Trigonal GeTa4C4Sn from first principles

GeTa4C4Sn was built from GeSi4C4Sn (P3m1; itself made from SiC by substitution) by replacing Si by Ta.

Method
VASP relaxed the cell in r2SCAN, with PBE PAW potentials (C, Ge_d, Sn_d, Ta_pv), a 520 eV cutoff, Gaussian smearing of 0.1 eV. A copy was also relaxed with PBEsol (VASP) and the machine-learned potential MACE-MPA-0.

Computing times, on virtual CPUs of a shared server
Method | k-points | One run
r2SCAN (VASP) | 10×10×2 | not given
r2SCAN (GPAW) | 10×10×2 | 7.8 min on 8 CPUs
PBEsol (VASP) | 10×10×2 | not given
r2SCAN+rVV10 (VASP) | 10×10×2 | not given
MACE-MPA-0 | n/a | under 1 s on 1 CPU
One run is the wall time to compute the 10-atom cell from scratch, at fixed geometry with those k-points, plus any analysis of its bands, orbitals and charges, which differs between methods.

A machine-learned potential finds that this structure, once disturbed, distorts and gains at least 9 meV per atom. The density of states is a broadened average over interpolated bands, and can be 20% or more from the value at the Fermi level itself. The formation energy's elemental references include diamond-cubic C.

Structure
The crystal is trigonal (P3m1). Its primitive cell in fractional coordinates:
a, b, c = 3.547, 3.547, 14.585 Å; α, β, γ = 90°, 90°, 120°
C 0 0 0.9711
C 0.6667 0.3333 0.3036
C 0.3333 0.6667 0.1326
C 0.3333 0.6667 0.8192
Ta 0 0 0.8172
Ta 0.3333 0.6667 0.9697
Ta 0.6667 0.3333 0.1628
Ta 0.3333 0.6667 0.67
Ge 0 0 0.5432
Sn 0 0 0.3605

Properties
Method | Formation energy (eV/atom) | Volume per atom (Å³) | Bulk modulus (GPa) | Density of states at E_F (states/eV per atom)
r2SCAN | 0.080 | 15.89 | n/a | 0.26
PBEsol | 0.188 | 15.64 | n/a | 0.30
MACE-MPA-0 | 0.096 | 15.63 | 127 | n/a

It has no band gap in r2SCAN, and the states at the Fermi level are mainly Ta d.

Stability
At 0 K, MACE-MPA-0 finds a vibration that is very soft or unstable. In r2SCAN it is unstable against its elements.